Relaxed structures: Ru2NiCuAl2

In Ru2NiCuAl2 at 5 GPa, every Cu atom was replaced by Rh or Ag. Each began in the structure of Ru2NiCuAl2, and the atoms and the lattice relaxed at 5 GPa within its symmetry.

Ru2NiRhAl2 (P4mm), at 5 GPa, relaxed in r2SCAN (VASP):
{"group": "P4mm", "cell": {"a": 2.869, "c": 18.463}, "sites": [["Al", "1a", 0, 0, 0.0154], ["Al", "1a", 0, 0, 0.1679], ["Al", "1a", 0, 0, 0.3295], ["Al", "1a", 0, 0, 0.6629], ["Ni", "1b", 0.5, 0.5, 0.0908], ["Ni", "1b", 0.5, 0.5, 0.4012], ["Rh", "1a", 0, 0, 0.4889], ["Rh", "1a", 0, 0, 0.8389], ["Ru", "1b", 0.5, 0.5, 0.2468], ["Ru", "1b", 0.5, 0.5, 0.5794], ["Ru", "1b", 0.5, 0.5, 0.7443], ["Ru", "1b", 0.5, 0.5, 0.934]]}

Ru2NiRhAl2 (P4mm), at 5 GPa, relaxed in PBEsol (VASP):
{"group": "P4mm", "cell": {"a": 2.852, "c": 18.513}, "sites": [["Al", "1a", 0, 0, 0.0148], ["Al", "1a", 0, 0, 0.1676], ["Al", "1a", 0, 0, 0.3303], ["Al", "1a", 0, 0, 0.6631], ["Ni", "1b", 0.5, 0.5, 0.0905], ["Ni", "1b", 0.5, 0.5, 0.4019], ["Rh", "1a", 0, 0, 0.4894], ["Rh", "1a", 0, 0, 0.8386], ["Ru", "1b", 0.5, 0.5, 0.2472], ["Ru", "1b", 0.5, 0.5, 0.5791], ["Ru", "1b", 0.5, 0.5, 0.7447], ["Ru", "1b", 0.5, 0.5, 0.9328]]}

Ru2NiAgAl2 (P4mm), at 5 GPa, relaxed in r2SCAN (VASP):
{"group": "P4mm", "cell": {"a": 2.926, "c": 18.524}, "sites": [["Ag", "1a", 0, 0, 0.4851], ["Ag", "1a", 0, 0, 0.8406], ["Al", "1a", 0, 0, 0.0172], ["Al", "1a", 0, 0, 0.1685], ["Al", "1a", 0, 0, 0.3252], ["Al", "1a", 0, 0, 0.6625], ["Ni", "1b", 0.5, 0.5, 0.0926], ["Ni", "1b", 0.5, 0.5, 0.3962], ["Ru", "1b", 0.5, 0.5, 0.2451], ["Ru", "1b", 0.5, 0.5, 0.5857], ["Ru", "1b", 0.5, 0.5, 0.7399], ["Ru", "1b", 0.5, 0.5, 0.9414]]}

Ru2NiAgAl2 (P4mm), at 5 GPa, relaxed in PBEsol (VASP):
{"group": "P4mm", "cell": {"a": 2.925, "c": 18.299}, "sites": [["Ag", "1a", 0, 0, 0.4863], ["Ag", "1a", 0, 0, 0.8396], ["Al", "1a", 0, 0, 0.0154], ["Al", "1a", 0, 0, 0.1682], ["Al", "1a", 0, 0, 0.327], ["Al", "1a", 0, 0, 0.6629], ["Ni", "1b", 0.5, 0.5, 0.0916], ["Ni", "1b", 0.5, 0.5, 0.3984], ["Ru", "1b", 0.5, 0.5, 0.2458], ["Ru", "1b", 0.5, 0.5, 0.5854], ["Ru", "1b", 0.5, 0.5, 0.7408], ["Ru", "1b", 0.5, 0.5, 0.9386]]}
